Relaxed structures: PtNiGeSi

A uniaxial stress strained PtNiGeSi along [010]. Positive strain is tensile. Indices refer to the conventional cell of the ordered crystal (Pmn21). The atoms and the rest of the lattice relaxed, so that the only stress is the imposed one.

PtNiGeSi (Pmn21), -1.5% uniaxial strain along [010], relaxed in LDA (VASP):
{"group": "Pmn2_1", "cell": {"a": 3.512, "b": 5.402, "c": 5.83}, "sites": [["Ge", "2a", 0, 0.9366, 0.4178], ["Ni", "2a", 0, 0.7475, 0.8079], ["Pt", "2a", 0, 0.2742, 0.6862], ["Si", "2a", 0, 0.425, 0.0881]]}

PtNiGeSi (Pmn21), +1.5% uniaxial strain along [010], relaxed in LDA (VASP):
{"group": "Pmn2_1", "cell": {"a": 3.447, "b": 5.566, "c": 5.795}, "sites": [["Ge", "2a", 0, 0.9383, 0.4217], ["Ni", "2a", 0, 0.7434, 0.8078], ["Pt", "2a", 0, 0.2761, 0.6845], ["Si", "2a", 0, 0.4248, 0.086]]}

PtNiGeSi (Pmn21), +3% uniaxial strain along [010], relaxed in LDA (VASP):
{"group": "Pmn2_1", "cell": {"a": 3.412, "b": 5.649, "c": 5.785}, "sites": [["Ge", "2a", 0, 0.9391, 0.4241], ["Ni", "2a", 0, 0.7412, 0.8075], ["Pt", "2a", 0, 0.277, 0.6838], ["Si", "2a", 0, 0.4248, 0.0846]]}

PtNiGeSi (Pmn21), +3% uniaxial strain along [010], other dimensions held, relaxed in LDA (VASP):
{"group": "Pmn2_1", "cell": {"a": 3.477, "b": 5.649, "c": 5.813}, "sites": [["Ge", "2a", 0, 0.939, 0.4221], ["Ni", "2a", 0, 0.7401, 0.8068], ["Pt", "2a", 0, 0.2753, 0.6851], ["Si", "2a", 0, 0.4276, 0.0861]]}
